NbMoRu (P4/nmm)

The starting structure is a calculated one from the Alexandria database (agm005695164).

How was it computed?
r2SCAN: meta-GGA DFT (our DFT code), gave the structure
HSE06: hybrid DFT (our DFT code), relaxed for itself

Computing times, on virtual CPUs of a shared AMD EPYC server
Method | k-points | One run
r2SCAN (our DFT code) | 11×11×4 | 29 s on 1 CPU
r2SCAN+SOC (our DFT code) | 11×11×4 | 2.1 min on 2 CPUs
MS-B86bl (VASP) | 11×11×4 | not given
HSE06 (our DFT code) | 9×9×3 | 52 s on 2 CPUs
HSE12s (our DFT code) | 9×9×3 | 72 s on 2 CPUs
One run is the wall time to compute the 6-atom cell from scratch, at fixed geometry with those k-points, plus any analysis of its bands, orbitals and charges, which differs between methods.

The plasma energy is the unscreened one, from the bands' slopes on the Fermi surface, which was sampled on a fine grid of its own, and not on the k-mesh. It is not the plasmon's energy, which is shifted by transitions between bands. Among metals that have been measured, Drude fits to optical data mostly come within 10% of such values for simple and noble metals. They are up to about 40% lower for transition metals and their compounds, and lower still for strongly correlated ones. The mean over directions is a root mean square. The product ρλ of resistivity and mean free path follows from the Fermi surface alone, which was sampled on a fine grid of its own, and not on the k-mesh. It assumes one mean free path λ for all electrons, and gives neither ρ nor λ by itself. The smaller it is, the less resistivity a thin film's or wire's surfaces add. As a guide to real films it is rough: among metals that have been measured, fits to resistivity against thickness match it for some, and are larger for most, at times tenfold. The mean over directions is a harmonic one. HSE06 tends to make a metal's bands too wide and its moments too large, so a GGA is often nearer to measurement.

Where are the atoms?
The crystal is tetragonal (P4/nmm). Its primitive cell in JSON:
{"lattice_angstrom": [[3.1628, 0.0, 0.0], [0.0, 3.1628, 0.0], [0.0, 0.0, 9.5249]], "species": ["Nb", "Nb", "Mo", "Mo", "Ru", "Ru"], "fractional": [[0.5, 0.0, 0.2404], [0.0, 0.5, 0.7596], [0.5, 0.0, 0.5773], [0.0, 0.5, 0.4227], [0.5, 0.0, 0.9028], [0.0, 0.5, 0.0972]]}

What does the calculation predict?
Formation energy (eV/atom): r2SCAN gives −0.115, HSE06 gives −0.181
Volume per atom (Å³): r2SCAN gives 15.88, HSE06 gives 15.66
Drude plasma energy (mean over directions), in eV: r2SCAN gives 4.69
Resistivity times mean free path, ρλ (mean over directions), in 10⁻¹⁶ Ω m²: r2SCAN gives 11.0

It has no band gap in r2SCAN. It has none in HSE06 or HSE12s either.

What is known of its stability?
At 0 K, PBEsol in our DFT code finds an imaginary vibration in a supercell of 192 atoms, which may only come from too few k-points, though HSE06 finds no imaginary vibration at the zone centre.